Relaxed structures: MoCo2

Hydrostatic pressure was applied to MoCo2. The atoms and the lattice relaxed at each pressure.

MoCo2 (Cmcm), relaxed in r2SCAN+rVV10+SOC:
{"group": "Cmcm", "cell": {"a": 2.591, "b": 13.214, "c": 4.089}, "sites": [["Co", "4c", 0, 0.2217, 0.25], ["Co", "4c", 0, 0.4433, 0.75], ["Mo", "4c", 0, 0.1111, 0.75]]}

MoCo2 (Cmcm), at 5 GPa, relaxed in r2SCAN:
{"group": "Cmcm", "cell": {"a": 2.581, "b": 13.179, "c": 4.077}, "sites": [["Co", "4c", 0, 0.2215, 0.25], ["Co", "4c", 0, 0.4433, 0.75], ["Mo", "4c", 0, 0.1112, 0.75]]}

MoCo2 (Cmcm), at 5 GPa, relaxed in PBEsol:
{"group": "Cmcm", "cell": {"a": 2.573, "b": 13.138, "c": 4.06}, "sites": [["Co", "4c", 0, 0.2215, 0.25], ["Co", "4c", 0, 0.4433, 0.75], ["Mo", "4c", 0, 0.1112, 0.75]]}

MoCo2 (Cmcm), at 5 GPa, relaxed in r2SCAN+rVV10+SOC:
{"group": "Cmcm", "cell": {"a": 2.575, "b": 13.142, "c": 4.068}, "sites": [["Co", "4c", 0, 0.2215, 0.25], ["Co", "4c", 0, 0.4433, 0.75], ["Mo", "4c", 0, 0.1112, 0.75]]}

MoCo2 (Cmcm), at 5 GPa, relaxed in HISS+SOC:
{"group": "Cmcm", "cell": {"a": 2.52, "b": 13.466, "c": 4.124}, "sites": [["Co", "4c", 0, 0.2167, 0.25], ["Co", "4c", 0, 0.4474, 0.75], ["Mo", "4c", 0, 0.1071, 0.75]]}

MoCo2 (Cmcm), at 10 GPa, relaxed in r2SCAN:
{"group": "Cmcm", "cell": {"a": 2.567, "b": 13.108, "c": 4.057}, "sites": [["Co", "4c", 0, 0.2215, 0.25], ["Co", "4c", 0, 0.4433, 0.75], ["Mo", "4c", 0, 0.1112, 0.75]]}

MoCo2 (Cmcm), at 10 GPa, relaxed in PBEsol:
{"group": "Cmcm", "cell": {"a": 2.559, "b": 13.07, "c": 4.04}, "sites": [["Co", "4c", 0, 0.2214, 0.25], ["Co", "4c", 0, 0.4433, 0.75], ["Mo", "4c", 0, 0.1112, 0.75]]}

MoCo2 (Cmcm), at 10 GPa, relaxed in r2SCAN+rVV10+SOC:
{"group": "Cmcm", "cell": {"a": 2.561, "b": 13.074, "c": 4.047}, "sites": [["Co", "4c", 0, 0.2214, 0.25], ["Co", "4c", 0, 0.4433, 0.75], ["Mo", "4c", 0, 0.1112, 0.75]]}

MoCo2 (Cmcm), at 10 GPa, relaxed in HISS+SOC:
{"group": "Cmcm", "cell": {"a": 2.507, "b": 13.352, "c": 4.096}, "sites": [["Co", "4c", 0, 0.2171, 0.25], ["Co", "4c", 0, 0.447, 0.75], ["Mo", "4c", 0, 0.1079, 0.75]]}

MoCo2 (Cmcm), at 15 GPa, relaxed in r2SCAN:
{"group": "Cmcm", "cell": {"a": 2.554, "b": 13.043, "c": 4.037}, "sites": [["Co", "4c", 0, 0.2214, 0.25], ["Co", "4c", 0, 0.4433, 0.75], ["Mo", "4c", 0, 0.1112, 0.75]]}

MoCo2 (Cmcm), at 15 GPa, relaxed in PBEsol:
{"group": "Cmcm", "cell": {"a": 2.545, "b": 13.006, "c": 4.022}, "sites": [["Co", "4c", 0, 0.2213, 0.25], ["Co", "4c", 0, 0.4432, 0.75], ["Mo", "4c", 0, 0.1112, 0.75]]}

MoCo2 (Cmcm), at 15 GPa, relaxed in r2SCAN+rVV10+SOC:
{"group": "Cmcm", "cell": {"a": 2.548, "b": 13.01, "c": 4.029}, "sites": [["Co", "4c", 0, 0.2214, 0.25], ["Co", "4c", 0, 0.4432, 0.75], ["Mo", "4c", 0, 0.1112, 0.75]]}

MoCo2 (Cmcm), at 15 GPa, relaxed in HISS+SOC:
{"group": "Cmcm", "cell": {"a": 2.494, "b": 13.261, "c": 4.071}, "sites": [["Co", "4c", 0, 0.2173, 0.25], ["Co", "4c", 0, 0.4468, 0.75], ["Mo", "4c", 0, 0.1083, 0.75]]}

MoCo2 (Cmcm), at 20 GPa, relaxed in r2SCAN:
{"group": "Cmcm", "cell": {"a": 2.542, "b": 12.981, "c": 4.019}, "sites": [["Co", "4c", 0, 0.2213, 0.25], ["Co", "4c", 0, 0.4432, 0.75], ["Mo", "4c", 0, 0.1112, 0.75]]}

MoCo2 (Cmcm), at 20 GPa, relaxed in PBEsol:
{"group": "Cmcm", "cell": {"a": 2.533, "b": 12.946, "c": 4.004}, "sites": [["Co", "4c", 0, 0.2212, 0.25], ["Co", "4c", 0, 0.4432, 0.75], ["Mo", "4c", 0, 0.1112, 0.75]]}

MoCo2 (Cmcm), at 20 GPa, relaxed in r2SCAN+rVV10+SOC:
{"group": "Cmcm", "cell": {"a": 2.536, "b": 12.951, "c": 4.011}, "sites": [["Co", "4c", 0, 0.2213, 0.25], ["Co", "4c", 0, 0.4432, 0.75], ["Mo", "4c", 0, 0.1112, 0.75]]}

MoCo2 (Cmcm), at 20 GPa, relaxed in HSE06:
{"group": "Cmcm", "cell": {"a": 2.548, "b": 12.857, "c": 3.985}, "sites": [["Co", "4c", 0, 0.2226, 0.25], ["Co", "4c", 0, 0.4439, 0.75], ["Mo", "4c", 0, 0.1118, 0.75]]}

MoCo2 (Cmcm), at 20 GPa, relaxed in HISS+SOC:
{"group": "Cmcm", "cell": {"a": 2.556, "b": 12.744, "c": 3.966}, "sites": [["Co", "4c", 0, 0.2237, 0.25], ["Co", "4c", 0, 0.4439, 0.75], ["Mo", "4c", 0, 0.1119, 0.75]]}
